Relaxed structures: Pt2Al

In Pt2Al, one Pt atom in 16 was replaced by Cu, Pd or Ir. All runs used one cell of 24 atoms, in which the atoms and the lattice relaxed.

Pt2Al (Fm-3m), relaxed in r2SCAN:
{"group": "Fm-3m", "cell": {"a": 5.776}, "sites": [["Al", "4a", 0, 0, 0], ["Pt", "8c", 0.25, 0.25, 0.25]]}

Pt2Al (Fm-3m), relaxed in PBEsol:
{"group": "Fm-3m", "cell": {"a": 5.757}, "sites": [["Al", "4a", 0, 0, 0], ["Pt", "8c", 0.25, 0.25, 0.25]]}

Pt2Al (Fm-3m), relaxed in HSE06:
{"group": "Fm-3m", "cell": {"a": 5.767}, "sites": [["Al", "4a", 0, 0, 0], ["Pt", "8c", 0.25, 0.25, 0.25]]}

Pt2Al (Fm-3m), relaxed in HISS:
{"group": "Fm-3m", "cell": {"a": 5.748}, "sites": [["Al", "4a", 0, 0, 0], ["Pt", "8c", 0.25, 0.25, 0.25]]}

Cu substituting for Pt in Pt2Al (Fm-3m), 1 in 16, relaxed in r2SCAN:
{"group": "F-43m", "cell": {"a": 11.533}, "sites": [["Al", "16e", 0.1246, 0.1246, 0.6246], ["Al", "16e", 0.1261, 0.1261, 0.1261], ["Cu", "4a", 0, 0, 0], ["Pt", "4b", 0, 0, 0.5], ["Pt", "4c", 0.25, 0.25, 0.25], ["Pt", "4d", 0.25, 0.25, 0.75], ["Pt", "24f", 0, 0, 0.2458], ["Pt", "24g", 0.0006, 0.25, 0.75]]}

Cu substituting for Pt in Pt2Al (Fm-3m), 1 in 16, relaxed in PBEsol:
{"group": "F-43m", "cell": {"a": 11.494}, "sites": [["Al", "16e", 0.1247, 0.1247, 0.6247], ["Al", "16e", 0.1258, 0.1258, 0.1258], ["Cu", "4a", 0, 0, 0], ["Pt", "4b", 0, 0, 0.5], ["Pt", "4c", 0.25, 0.25, 0.25], ["Pt", "4d", 0.25, 0.25, 0.75], ["Pt", "24f", 0, 0, 0.2463], ["Pt", "24g", 0.0005, 0.25, 0.75]]}

Cu substituting for Pt in Pt2Al (Fm-3m), 1 in 16, relaxed in HSE06:
{"group": "F-43m", "cell": {"a": 11.52}, "sites": [["Al", "16e", 0.1248, 0.1248, 0.6248], ["Al", "16e", 0.1265, 0.1265, 0.1265], ["Cu", "4a", 0, 0, 0], ["Pt", "4b", 0, 0, 0.5], ["Pt", "4c", 0.25, 0.25, 0.25], ["Pt", "4d", 0.25, 0.25, 0.75], ["Pt", "24f", 0, 0, 0.2461], ["Pt", "24g", 0.0006, 0.25, 0.75]]}

Pd substituting for Pt in Pt2Al (Fm-3m), 1 in 16, relaxed in r2SCAN:
{"group": "F-43m", "cell": {"a": 11.554}, "sites": [["Al", "16e", 0.1248, 0.1248, 0.6248], ["Al", "16e", 0.1252, 0.1252, 0.1252], ["Pd", "4a", 0, 0, 0], ["Pt", "4b", 0, 0, 0.5], ["Pt", "4c", 0.25, 0.25, 0.25], ["Pt", "4d", 0.25, 0.25, 0.75], ["Pt", "24f", 0, 0, 0.2493], ["Pt", "24g", 0.0002, 0.25, 0.75]]}

Pd substituting for Pt in Pt2Al (Fm-3m), 1 in 16, relaxed in PBEsol:
{"group": "F-43m", "cell": {"a": 11.514}, "sites": [["Al", "16e", 0.1249, 0.1249, 0.6249], ["Al", "16e", 0.1251, 0.1251, 0.1251], ["Pd", "4a", 0, 0, 0], ["Pt", "4b", 0, 0, 0.5], ["Pt", "4c", 0.25, 0.25, 0.25], ["Pt", "4d", 0.25, 0.25, 0.75], ["Pt", "24f", 0, 0, 0.2495], ["Pt", "24g", 0.0001, 0.25, 0.75]]}

Pd substituting for Pt in Pt2Al (Fm-3m), 1 in 16, relaxed in HSE06:
{"group": "F-43m", "cell": {"a": 11.536}, "sites": [["Al", "16e", 0.1249, 0.1249, 0.6249], ["Al", "16e", 0.1251, 0.1251, 0.1251], ["Pd", "4a", 0, 0, 0], ["Pt", "4b", 0, 0, 0.5], ["Pt", "4c", 0.25, 0.25, 0.25], ["Pt", "4d", 0.25, 0.25, 0.75], ["Pt", "24f", 0, 0, 0.2496], ["Pt", "24g", 0.0001, 0.25, 0.75]]}

Ir substituting for Pt in Pt2Al (Fm-3m), 1 in 16, relaxed in r2SCAN:
{"group": "F-43m", "cell": {"a": 11.542}, "sites": [["Al", "16e", 0.1238, 0.1238, 0.1238], ["Al", "16e", 0.125, 0.125, 0.625], ["Ir", "4a", 0, 0, 0], ["Pt", "4b", 0, 0, 0.5], ["Pt", "4c", 0.25, 0.25, 0.25], ["Pt", "4d", 0.25, 0.25, 0.75], ["Pt", "24f", 0, 0, 0.2504], ["Pt", "24g", 0.0002, 0.25, 0.25]]}

Ir substituting for Pt in Pt2Al (Fm-3m), 1 in 16, relaxed in PBEsol:
{"group": "F-43m", "cell": {"a": 11.505}, "sites": [["Al", "16e", 0.1239, 0.1239, 0.1239], ["Al", "16e", 0.125, 0.125, 0.625], ["Ir", "4a", 0, 0, 0], ["Pt", "4b", 0, 0, 0.5], ["Pt", "4c", 0.25, 0.25, 0.25], ["Pt", "4d", 0.25, 0.25, 0.75], ["Pt", "24f", 0, 0, 0.2504], ["Pt", "24g", 0.0002, 0.25, 0.25]]}

Ir substituting for Pt in Pt2Al (Fm-3m), 1 in 16, relaxed in HSE06:
{"group": "F-43m", "cell": {"a": 11.521}, "sites": [["Al", "16e", 0.1236, 0.1236, 0.1236], ["Al", "16e", 0.125, 0.125, 0.625], ["Ir", "4a", 0, 0, 0], ["Pt", "4b", 0, 0, 0.5], ["Pt", "4c", 0.25, 0.25, 0.25], ["Pt", "4d", 0.25, 0.25, 0.75], ["Pt", "24f", 0, 0, 0.2505], ["Pt", "24g", 0.0002, 0.25, 0.25]]}

Ir substituting for Pt in Pt2Al (Fm-3m), 1 in 16, relaxed in HISS:
{"group": "F-43m", "cell": {"a": 11.482}, "sites": [["Al", "16e", 0.1235, 0.1235, 0.1235], ["Al", "16e", 0.125, 0.125, 0.625], ["Ir", "4a", 0, 0, 0], ["Pt", "4b", 0, 0, 0.5], ["Pt", "4c", 0.25, 0.25, 0.25], ["Pt", "4d", 0.25, 0.25, 0.75], ["Pt", "24f", 0, 0, 0.2505], ["Pt", "24g", 0.0003, 0.25, 0.25]]}
